Fe3Co (Immm)

The starting structure is that of Fe (Im-3m), with 1/4 of the Fe replaced by Co in one ordered arrangement.

Structure relaxed by PBEsol in the program VASP. Also run on that structure: r2SCAN (VASP). Relaxed separately: the machine-learned potential PET-OMat-S.

Computing times, on virtual CPUs of a shared server
Method | k-points | One run
PBEsol (VASP) | 13×13×13 | 3.1 min on 2 CPUs
r2SCAN (VASP) | 13×13×13 | 5.2 min on 8 CPUs
PET-OMat-S | n/a | under 1 s on 1 CPU
One run is the wall time to compute the 4-atom cell from scratch, at fixed geometry with those k-points, plus any analysis of its bands, orbitals and charges, which differs between methods.

The density of states is a broadened average over interpolated bands, and can be 20% or more from the value at the Fermi level itself. The Fermi velocity is from interpolated bands, which at times puts it 10 to 20% too low. The spins were started parallel, and another order may lie lower.

{"space_group": "Immm (No. 71)", "abc_angstrom": [2.801, 3.959, 7.944], "angles": [90, 90, 90], "sites": [["Fe", "4i", 0, 0, 0.2512], ["Fe", "2b", 0.5, 0, 0], ["Co", "2d", 0, 0.5, 0]]}

Formation energy (eV/atom): PBEsol gives −0.016, PET-OMat-S gives −0.036
Spin moment per atom (μB): PBEsol gives 2.30, r2SCAN gives 2.43
Volume per atom (Å³): PBEsol gives 11.01, PET-OMat-S gives 11.53
Bulk modulus (GPa): PET-OMat-S gives 163
Density of states at E_F (states/eV per atom): PBEsol gives 0.62, r2SCAN gives 0.33
Mean Fermi velocity (10⁵ m/s): PBEsol gives 3.9, r2SCAN gives 5.5

It has no band gap in PBEsol, and the states at the Fermi level are mainly Fe d.

The measured saturation moment per atom is 2.45 μB (quoted by Ležaić et al., 2018; on samples of about this composition whose sites are disordered; it includes the orbital moment), while PBEsol gives 2.30 μB.

At 0 K, PET-OMat-S finds no imaginary vibration in a supercell of 64 atoms.